Computed properties of Ti2PdZn (P4mm)

The starting structure is that of TiCu (P4/nmm), with Cu replaced by equal parts of Pd and Zn in one ordered arrangement.

Method
The geometry is from PBE (Quantum ESPRESSO, 45 Ry cutoff) under symmetry constraints. Values from the machine-learned potential PET-OMat-S follow a separate relaxation.

Computing times, on virtual CPUs of a shared server
Method | k-points | One run
PBE (Quantum ESPRESSO) | 13×13×7 | 82 s on 4 CPUs
PET-OMat-S | n/a | under 1 s on 1 CPU
One run is the wall time to compute the 4-atom cell from scratch, at fixed geometry with those k-points, plus any analysis of its bands, orbitals and charges, which differs between methods.

The density of states is a broadened average over interpolated bands, and can be 20% or more from the value at the Fermi level itself. The Fermi velocity is from interpolated bands, which at times puts it 10 to 20% too low.

Properties
Property | Method and value
Formation energy (eV/atom) | PBE gives −0.418, PET-OMat-S gives −0.417
Volume per atom (Å³) | PBE gives 15.68, PET-OMat-S gives 15.68
Bulk modulus (GPa) | PET-OMat-S gives 125
Density of states at E_F (states/eV per atom) | PBE gives 0.68
Shear modulus (GPa) | PET-OMat-S gives 53
Debye temperature from elasticity (K) | PET-OMat-S gives 363
Highest phonon at Γ (cm⁻¹) | PET-OMat-S gives 290
Mean Fermi velocity (10⁵ m/s) | PBE gives 3.1

It has no band gap in PBE.

Stability
At 0 K, PBE in the program VASP finds no imaginary vibration at the zone centre.

Structure
The crystal is tetragonal (P4mm). Its primitive cell in POSCAR format:
Ti2PdZn
1.0
3.1923 0 0
0 3.1923 0
0 0 6.1564
Ti Zn Pd
2 1 1
Direct
0 0 0.3634
0.5 0.5 0.6345
0 0 0.8833
0.5 0.5 0.1188